Relaxed structures: CoAg

The amount of Cd in CoAg was varied, by putting it in place of one Ag atom (site 3 of 3) in cells of 48 and 12 atoms. In each cell the atoms and the lattice relaxed.

CoAg (P-3m1), spin-polarized, relaxed in r2SCAN:
{"group": "P-3m1", "cell": {"a": 2.733, "c": 26.453}, "sites": [["Ag", "2c", 0, 0, 0.1803], ["Ag", "2d", "1/3", "2/3", 0.0853], ["Ag", "2d", "1/3", "2/3", 0.7245], ["Co", "1a", 0, 0, 0], ["Co", "1b", 0, 0, 0.5], ["Co", "2c", 0, 0, 0.3621], ["Co", "2d", "1/3", "2/3", 0.4294]]}

CoAg (P-3m1), spin-polarized, relaxed in HSE06 (doubtful):
{"group": "P-3m1", "cell": {"a": 2.812, "c": 26.779}, "sites": [["Ag", "2c", 0, 0, 0.1776], ["Ag", "2d", "1/3", "2/3", 0.0847], ["Ag", "2d", "1/3", "2/3", 0.7298], ["Co", "1a", 0, 0, 0], ["Co", "1b", 0, 0, 0.5], ["Co", "2c", 0, 0, 0.3571], ["Co", "2d", "1/3", "2/3", 0.4252]]}

Cd substituting for Ag (site 3 of 3) in CoAg (P-3m1), 4.17% Cd, spin-polarized, relaxed in PBEsol:
{"group": "P3m1", "cell": {"a": 5.365, "c": 26.339}, "sites": [["Ag", "1a", 0, 0, 0.915], ["Ag", "1b", "1/3", "2/3", 0.0833], ["Ag", "1b", "1/3", "2/3", 0.7266], ["Ag", "1c", "2/3", "1/3", 0.1784], ["Ag", "1c", "2/3", "1/3", 0.8214], ["Ag", "3d", 0, 0.5, 0.2728], ["Ag", "3d", 0.0001, 0.5, 0.9158], ["Ag", "3d", 0.1667, 0.3334, 0.8212], ["Ag", "3d", 0.1668, 0.3335, 0.1781], ["Ag", "3d", 0.3333, 0.1666, 0.0842], ["Ag", "3d", 0.3333, 0.1667, 0.7266], ["Cd", "1a", 0, 0, 0.2754], ["Co", "1a", 0, 0, 0.5723], ["Co", "1b", "1/3", "2/3", 0.4293], ["Co", "1c", "2/3", "1/3", 0.0001], ["Co", "1c", "2/3", "1/3", 0.3589], ["Co", "1c", "2/3", "1/3", 0.4997], ["Co", "1c", "2/3", "1/3", 0.6413], ["Co", "3d", 0.1646, 0.3292, 0.9997], ["Co", "3d", 0.1661, 0.3322, 0.5004], ["Co", "3d", 0.167, 0.3339, 0.6412], ["Co", "3d", 0.1723, 0.3447, 0.3594], ["Co", "3d", 0.3315, 0.1658, 0.428], ["Co", "3d", 0.5006, 0.0012, 0.5721]]}

Cd substituting for Ag (site 3 of 3) in CoAg (P-3m1), 4.17% Cd, spin-polarized, relaxed in r2SCAN (doubtful: the cells may differ in a second way, such as a distortion that only some of them made, so their differences needn't come from the stated change):
{"group": "P3m1", "cell": {"a": 5.48, "c": 26.43}, "sites": [["Ag", "1a", 0, 0, 0.9129], ["Ag", "1b", "1/3", "2/3", 0.0828], ["Ag", "1b", "1/3", "2/3", 0.7264], ["Ag", "1c", "2/3", "1/3", 0.1799], ["Ag", "1c", "2/3", "1/3", 0.819], ["Ag", "3d", 0.0001, 0.5, 0.2745], ["Ag", "3d", 0.1666, 0.3332, 0.8198], ["Ag", "3d", 0.1667, 0.3334, 0.1795], ["Ag", "3d", 0.3324, 0.1662, 0.7239], ["Ag", "3d", 0.3334, 0.1667, 0.0856], ["Ag", "3d", 0.5, 0.0001, 0.915], ["Cd", "1a", 0, 0, 0.2788], ["Co", "1a", 0, 0, 0.5729], ["Co", "1b", "1/3", "2/3", 0.4335], ["Co", "1c", "2/3", "1/3", 0.0004], ["Co", "1c", "2/3", "1/3", 0.3612], ["Co", "1c", "2/3", "1/3", 0.4959], ["Co", "1c", "2/3", "1/3", 0.6393], ["Co", "3d", 0.1601, 0.3201, 0.9994], ["Co", "3d", 0.166, 0.332, 0.5018], ["Co", "3d", 0.175, 0.3501, 0.6381], ["Co", "3d", 0.1767, 0.3535, 0.3626], ["Co", "3d", 0.3164, 0.1582, 0.4287], ["Co", "3d", 0.51, 0.0199, 0.5702]]}

Cd substituting for Ag (site 3 of 3) in CoAg (P-3m1), 16.7% Cd, spin-polarized, relaxed in PBEsol:
12
Lattice="2.694 0 0 -1.347 2.3331 0 0 0 26.4467" pbc="T T T"
Ag 0 1.555 2.167
Ag 0 0 4.642
Cd 1.347 0.778 7.263
Co 0 0 9.562
Co 0 1.555 11.377
Co 0 0 13.265
Co 1.347 0.778 15.156
Co 0 0 16.97
Ag 0 1.555 19.217
Ag 0 0 21.702
Ag 1.347 0.778 24.185
Co 0 0 26.397

Cd substituting for Ag (site 3 of 3) in CoAg (P-3m1), 16.7% Cd, spin-polarized, relaxed in r2SCAN:
12
Lattice="2.7565 0 0 -1.3782 2.3872 0 0 0 26.4226" pbc="T T T"
Ag 0 1.591 2.183
Ag 0 0 4.676
Cd 1.378 0.796 7.308
Co 0 0 9.648
Co 0 1.591 11.413
Co 0 0 13.262
Co 1.378 0.796 15.111
Co 0 0 16.872
Ag 0 1.591 19.141
Ag 0 0 21.636
Ag 1.378 0.796 24.13
Co 0 0 26.366

Cd substituting for Ag (site 3 of 3) in CoAg (P-3m1), 16.7% Cd, spin-polarized, relaxed in HSE06 (doubtful):
12
Lattice="2.833 0 0 -1.4165 2.4534 0 0 0 26.7077" pbc="T T T"
Ag 0 1.636 2.209
Ag 0 0 4.672
Cd 1.416 0.818 7.252
Co 0 0 9.547
Co 0 1.636 11.451
Co 0 0 13.44
Co 1.416 0.818 15.31
Co 0 0 17.225
Ag 0 1.636 19.484
Ag 0 0 21.943
Ag 1.416 0.818 24.408
Co 0 0 26.657
